Relaxed structures: La8Al2Ge

Films of La8Al2Ge were cut with (001), (010) or (100) faces. Each has the bulk's composition, and bare surfaces. Indices refer to the conventional cell of the ordered crystal (C2/m). The in-plane lattice was held at the bulk's, and all atoms relaxed.

The (010) surface of La8Al2Ge (C2/m), 7.8 Å film, relaxed in r2SCAN:
33
Lattice="18.3477 0.008 0 -0.4969 6.9803 0 0 0 18.2248" pbc="T T F"
La 6.128 2.403 6.307
La 11.723 4.585 6.307
Ge 8.925 3.494 6.359
La 10.666 0.954 6.535
La 7.185 6.035 6.535
La 14.417 0.447 6.584
La -0.017 1.729 6.577
Al 2.882 3.221 6.564
Al 14.969 3.767 6.564
La 17.867 5.259 6.577
La 3.434 6.541 6.584
Ge 0 0 9.112
Al 6.033 0.529 9.112
La 2.844 1.304 9.112
La 8.986 1.841 9.112
La 12.969 2.624 9.112
La 16.504 2.61 9.112
La 1.347 4.378 9.112
La 4.882 4.364 9.112
La 8.865 5.147 9.112
La 15.007 5.684 9.112
Al 11.817 6.46 9.112
La 14.417 0.447 11.641
La -0.017 1.729 11.648
La 17.867 5.259 11.648
La 3.434 6.541 11.641
La 10.666 0.954 11.69
Al 2.882 3.221 11.661
Al 14.969 3.767 11.661
La 7.185 6.035 11.69
La 6.128 2.403 11.918
Ge 8.925 3.494 11.866
La 11.723 4.585 11.918

The (010) surface of La8Al2Ge (C2/m), 7.8 Å film, relaxed in PBEsol:
33
Lattice="17.6149 -0.0001 0 -0.4802 7.0389 0 0 0 18.2248" pbc="T T F"
La 10.264 1.053 6.414
La 5.994 2.043 6.389
La 11.141 4.996 6.389
La 6.871 5.986 6.414
Al 2.935 3.212 6.632
Ge 8.567 3.519 6.588
Al 14.2 3.827 6.632
La 13.82 0.589 6.711
La 0 1.752 6.706
La 17.134 5.287 6.706
La 3.314 6.45 6.711
Ge 0 0 9.112
Al 5.932 0.256 9.112
La 2.833 1.276 9.112
La 8.79 1.779 9.112
La 15.747 2.629 9.112
La 12.081 3.004 9.112
La 5.054 4.035 9.112
La 1.387 4.41 9.112
La 8.345 5.26 9.112
La 14.302 5.763 9.112
Al 11.202 6.783 9.112
La 13.82 0.589 11.514
La 0 1.752 11.519
La 17.134 5.287 11.519
La 3.314 6.45 11.514
Al 2.935 3.212 11.592
Ge 8.567 3.519 11.637
Al 14.2 3.827 11.592
La 10.264 1.053 11.811
La 5.994 2.043 11.836
La 11.141 4.996 11.836
La 6.871 5.986 11.811

The (100) surface of La8Al2Ge (C2/m), 8.8 Å film, relaxed in r2SCAN:
11
Lattice="5.3689 0 0 0 6.9979 0 0 0 20.3737" pbc="T T F"
La 0 3.869 6.389
La 2.684 1.605 7.398
Al 0 6.887 7.387
La 2.684 5.464 8.44
La 0 4.495 10.025
Ge 2.684 2.905 10.187
La 0 1.314 10.349
La 2.684 0.345 11.934
La 2.684 4.205 12.975
Al 0 5.92 12.987
La 0 1.94 13.985

The (100) surface of La8Al2Ge (C2/m), 8.8 Å film, relaxed in PBEsol:
11
Lattice="5.2251 0 0 0 7.0553 0 0 0 20.3737" pbc="T T F"
La 0 3.802 6.766
Al 0 6.916 7.346
La 2.613 1.588 7.458
La 2.613 5.542 8.579
La 0 1.286 10.201
Ge 2.613 2.929 10.187
La 0 4.572 10.173
La 2.613 0.315 11.794
La 2.613 4.269 12.916
Al 0 5.997 13.027
La 0 2.055 13.607
